Tetragonal Ti2NbTe2 from first principles

Ti2NbTe2 was derived from Hf2NbTe2 (I4/mmm) by replacing Hf by Ti.

We optimised the atoms and lattice with plane-wave rVV10 in our DFT code, keeping the symmetry. For comparison we relaxed it with the hybrid HSE06+D3(BJ) (our DFT code) and r2SCAN+D3(BJ) (our DFT code).

Computing times, on virtual CPUs of a shared Intel Xeon server
Method | k-points | One run
rVV10 (our DFT code) | 10×10×10 | 73 s on 1 CPU
r2SCAN+D3(BJ) (our DFT code) | 10×10×10 | 38 s on 1 CPU
HSE06+D3(BJ) (our DFT code) | 8×8×8 | 48 s on 6 CPUs
One run is the wall time to compute the 5-atom cell from scratch, at fixed geometry with those k-points, plus any analysis of its bands, orbitals and charges, which differs between methods.

HSE06+D3(BJ) (our DFT code): In tests on layered crystals, this functional made a layer's own lattice about 1% too small, and put the layers about 3% too close. HSE06+D3(BJ) tends to make a metal's bands too wide and its moments too large, so a GGA is often nearer to measurement. The density of states is a broadened average over interpolated bands, and can be 20% or more from the value at the Fermi level itself. The geometry comes from the rVV10 functional, which tends to make lattice constants too large, by up to about 3%.

The crystal is tetragonal (I4/mmm). Its primitive cell in extended XYZ format, in Å:
5
Lattice="0 -3.5275 0 -3.5275 0 0 1.7638 -1.7638 -9.1203" pbc="T T T"
Nb 0 0 0
Te -1.764 -1.764 -6.179
Te 0 -3.528 -2.941
Ti -1.764 -1.764 -1.521
Ti 0 -3.528 -7.599

Property | Method and value
Formation energy (eV/atom) | rVV10 gives −0.486, HSE06+D3(BJ) gives −0.676, r2SCAN+D3(BJ) gives −0.635
Volume per atom (Å³) | rVV10 gives 22.70, HSE06+D3(BJ) gives 19.66, r2SCAN+D3(BJ) gives 21.67
Bulk modulus (GPa) | rVV10 gives 54, r2SCAN+D3(BJ) gives 59
Density of states at E_F (states/eV per atom) | rVV10 gives 0.62, HSE06+D3(BJ) gives 0.44, r2SCAN+D3(BJ) gives 0.53
Shear modulus (GPa) | rVV10 gives 30, r2SCAN+D3(BJ) gives 37

It has no band gap in rVV10, and the states at the Fermi level are mainly Ti d and Nb d. It has none in HSE06+D3(BJ) either. VdW-DF2 in the program VASP disagrees on the volume per atom, giving 24.61 Å³.

At 0 K, rVV10 finds no imaginary vibration at the zone centre.